Relaxed structures: ZrWMo2N4

Biaxial strain was applied to ZrWMo2N4 in the (0001) plane. Positive strain is tensile. The atoms and the rest of the lattice relaxed, so that the only stress is the imposed one.

ZrWMo2N4 (P-3m1), -2.4% biaxial strain in the (0001) plane, relaxed in PBE (Quantum ESPRESSO):
{"group": "P-3m1", "cell": {"a": 2.836, "c": 11.754}, "sites": [["Mo", "2c", 0, 0, 0.2465], ["N", "2d", "1/3", "2/3", 0.1207], ["N", "2d", "1/3", "2/3", 0.637], ["W", "1a", 0, 0, 0], ["Zr", "1b", 0, 0, 0.5]]}

ZrWMo2N4 (P-3m1), -1.2% biaxial strain in the (0001) plane, relaxed in PBE (Quantum ESPRESSO):
{"group": "P-3m1", "cell": {"a": 2.871, "c": 11.675}, "sites": [["Mo", "2c", 0, 0, 0.2462], ["N", "2d", "1/3", "2/3", 0.1203], ["N", "2d", "1/3", "2/3", 0.6369], ["W", "1a", 0, 0, 0], ["Zr", "1b", 0, 0, 0.5]]}

ZrWMo2N4 (P-3m1), +1.2% biaxial strain in the (0001) plane, relaxed in PBE (Quantum ESPRESSO):
{"group": "P-3m1", "cell": {"a": 2.941, "c": 11.53}, "sites": [["Mo", "2c", 0, 0, 0.2459], ["N", "2d", "1/3", "2/3", 0.1198], ["N", "2d", "1/3", "2/3", 0.6364], ["W", "1a", 0, 0, 0], ["Zr", "1b", 0, 0, 0.5]]}

ZrWMo2N4 (P-3m1), +2.4% biaxial strain in the (0001) plane, relaxed in PBE (Quantum ESPRESSO):
{"group": "P-3m1", "cell": {"a": 2.976, "c": 11.457}, "sites": [["Mo", "2c", 0, 0, 0.2458], ["N", "2d", "1/3", "2/3", 0.1195], ["N", "2d", "1/3", "2/3", 0.6359], ["W", "1a", 0, 0, 0], ["Zr", "1b", 0, 0, 0.5]]}

ZrWMo2N4 (P-3m1), +2.4% biaxial strain in the (0001) plane, other dimensions held, relaxed in PBE (Quantum ESPRESSO):
{"group": "P-3m1", "cell": {"a": 2.976, "c": 11.602}, "sites": [["Mo", "2c", 0, 0, 0.2458], ["N", "2d", "1/3", "2/3", 0.119], ["N", "2d", "1/3", "2/3", 0.6367], ["W", "1a", 0, 0, 0], ["Zr", "1b", 0, 0, 0.5]]}
